Orthorhombic Ca2Ag2AlGa5 from first principles

Ca2Ag2AlGa5 was modelled from BaAgGa3 (I4mm) by replacing Ba by Ca, then replacing 16.7% of the Ga by Al in an ordered pattern.

VASP relaxed the cell in r2SCAN, with PBE PAW potentials (Al, Ca_sv, Ga_d, Ag), a 450 eV cutoff, Gaussian smearing of 0.1 eV. A copy was also relaxed with the machine-learned potential PET-MAD-S 1.6.

Computing times, on virtual CPUs of a shared Intel Xeon server
Method | k-points | One run
r2SCAN (VASP) | 6×6×6 | 3.7 min on 4 CPUs
v2-sregTM (VASP) | 6×6×6 | 4 min on 2 CPUs
PET-MAD-S 1.6 | n/a | under 1 s on 1 CPU
One run is the wall time to compute the 10-atom cell from scratch, at fixed geometry with those k-points, plus any analysis of its bands, orbitals and charges, which differs between methods.

The density of states is a broadened average over interpolated bands, and can be 20% or more from the value at the Fermi level itself.

Property | r2SCAN | PET-MAD-S 1.6
Formation energy (eV/atom) | −0.353 | −0.354
Volume per atom (Å³) | 20.05 | 20.26
Bulk modulus (GPa) | n/a | 60
Density of states within 0.4 eV of E_F (states/eV per atom) | 0.33 | n/a

It has no band gap in r2SCAN.

At 0 K, PET-MAD-S 1.6 finds no imaginary vibration in a supercell of 80 atoms. Its r2SCAN energy of mixing from CaAgGa3 and CaAgAl3 in the I4mm structure is +17 meV/atom.

The crystal is orthorhombic (Amm2). Its primitive cell in JSON:
{"lattice_angstrom": [[0.0, -4.1391, 4.1391], [0.0, 4.1399, 4.1399], [-5.8507, -2.0699, -2.0699]], "species": ["Al", "Ga", "Ga", "Ga", "Ga", "Ga", "Ag", "Ag", "Ca", "Ca"], "fractional": [[0.5, 0.1105, 0.221], [0.0, 0.6058, 0.2115], [0.751, 0.4999, 0.4916], [0.249, 0.9917, 0.4916], [0.751, 0.9917, 0.4916], [0.249, 0.4999, 0.4916], [0.0, 0.3874, 0.7747], [0.5, 0.8926, 0.7853], [0.0, 0.9945, 0.9889], [0.5, 0.4947, 0.9894]]}